Crystal record: Pb6Si3C (I-4m2)

This crystal was built from Ge6Si3C (I-4m2; itself made from Ge by substitution) by replacing Ge by Pb.

Method
Structure relaxed by r2SCAN in the program VASP. Relaxed separately: PBEsol (VASP) and the machine-learned potential PET-OMat-S.

Computing times, on virtual CPUs of a shared Intel Xeon server
Method | k-points | One run
r2SCAN (VASP) | 7×7×7 | 3.5 min on 6 CPUs
PBEsol (VASP) | 7×7×7 | 2.5 min on 4 CPUs
SCAN (VASP) | 7×7×7 | 19 min on 2 CPUs
TM (VASP) | 7×7×7 | 4.1 min on 4 CPUs
HSE06 (VASP) | 4×4×4 | 24 min on 16 CPUs
PET-OMat-S | n/a | under 1 s on 1 CPU
One run is the wall time to compute the 10-atom cell from scratch, at fixed geometry with those k-points, plus any analysis of its bands, orbitals and charges, which differs between methods.

An atom moved by 0.8 Å as the cell relaxed, so its bonds may not be those that it was built with. The cell's proportions changed by 69% as it relaxed. A machine-learned potential finds that this structure, once disturbed, distorts and gains at least 61 meV per atom. The formation energy's elemental references include diamond-cubic C. The density of states is a broadened average over interpolated bands, and can be 20% or more from the value at the Fermi level itself.

Properties
Property | r2SCAN | PBEsol | PET-OMat-S
Formation energy (eV/atom) | 0.506 | 0.545 | 0.507
Volume per atom (Å³) | 28.26 | 27.26 | 28.79
Density of states at E_F (states/eV per atom) | 0.40 | 0.45 | n/a

It has no band gap in r2SCAN. With 9×9×9 k-points in place of 7×7×7, r2SCAN gives a density of states at E_F of 0.35 states/eV per atom. r2SCAN-L in the program VASP has no result, as it failed a test of convergence.

Stability
At 0 K, PET-OMat-S finds it unstable, with imaginary vibration at the zone centre (down to 26i cm⁻¹). In r2SCAN it is unstable against its elements.

Structure
data_Pb6Si3C
_symmetry_space_group_name_H-M 'I-4m2'
_symmetry_Int_Tables_number 119
_cell_length_a 3.61
_cell_length_b 3.61
_cell_length_c 43.357
_cell_angle_alpha 90
_cell_angle_beta 90
_cell_angle_gamma 90
loop_
_atom_site_label
_atom_site_fract_x
_atom_site_fract_y
_atom_site_fract_z
C1 0 0 0
Si1 0 0 0.2174
Si2 0 0.5 0.25
Pb1 0 0.5 0.0321
Pb2 0 0 0.4072
Pb3 0.5 0 0.1677